Hexagonal LiRuN from first principles

The starting structure is that of NaRuN (P6_3mc), with Na replaced by Li.

We optimised the atoms and lattice with plane-wave PBEsol in Quantum ESPRESSO, keeping the symmetry. We then ran the hybrid PBE0 (VASP) on the result. For comparison we relaxed it with the machine-learned potential SevenNet-0 and TPSS (VASP).

Computing times, on virtual CPUs of a shared server
Method | k-points | One run
PBEsol (Quantum ESPRESSO) | 9×9×3 | 44 s on 1 CPU
TPSS (VASP) | 9×9×3 | not given
PBE0 (VASP) | 5×5×2 | not given
SevenNet-0 | n/a | under 1 s on 1 CPU
One run is the wall time to compute the 6-atom cell from scratch, at fixed geometry with those k-points, plus any analysis of its bands, orbitals and charges, which differs between methods.

The PBE0 k-mesh misses a band edge, which was reached by a step of 0.45 eV along the PBEsol bands. In PBEsol, the valence edge lies off the points of symmetry and was only roughly located, which at times puts the hole mass 10% or more off.

The crystal is hexagonal (P63mc). Its primitive cell in POSCAR format:
LiRuN
1.0
1.5809 -2.7383 0
1.5809 2.7383 0
0 0 8.5691
Li N Ru
2 2 2
Direct
0.6667 0.3333 0.7539
0.3333 0.6667 0.2539
0.3333 0.6667 0.5722
0.6667 0.3333 0.0722
0 0 0.5185
0 0 0.0185

Band gap (eV): PBEsol gives 0.30, PBE0 gives 1.30, TPSS gives 0.29
Formation energy (eV/atom): PBEsol gives −0.162, SevenNet-0 gives −0.130, TPSS gives −0.002
Volume per atom (Å³): PBEsol gives 12.37, SevenNet-0 gives 12.75, TPSS gives 12.70
Bulk modulus (GPa): PBEsol gives 107, SevenNet-0 gives 46, TPSS gives 102
Harmonic-mean hole mass (m_e): PBEsol gives 0.53
Shear modulus (GPa): PBEsol gives 35, SevenNet-0 gives 12, TPSS gives 31
Debye temperature from elasticity (K): PBEsol gives 365, SevenNet-0 gives 220, TPSS gives 346

In PBEsol the gap is indirect; the valence edge is mainly Ru d and N p; the conduction edge is mainly Ru d.

At 0 K, PBEsol finds no imaginary vibration at the zone centre, though SevenNet-0 finds it unstable, with imaginary vibration in a supercell of 24 atoms (down to 56i cm⁻¹).